Relaxed structures: CdTe

In CdTe, every Te atom was replaced by S or Se. Each began in the structure of CdTe, and the atoms and the lattice relaxed within its symmetry.

CdTe (P63mc), relaxed in PW91 (Quantum ESPRESSO):
{"group": "P6_3mc", "cell": {"a": 4.664, "c": 7.65}, "sites": [["Cd", "2b", "1/3", "2/3", 0.4997], ["Te", "2b", "1/3", "2/3", 0.1253]]}

CdSe (P63mc), relaxed in PW91 (Quantum ESPRESSO):
{"group": "P6_3mc", "cell": {"a": 4.371, "c": 7.138}, "sites": [["Cd", "2b", "1/3", "2/3", 0.5003], ["Se", "2b", "1/3", "2/3", 0.1247]]}
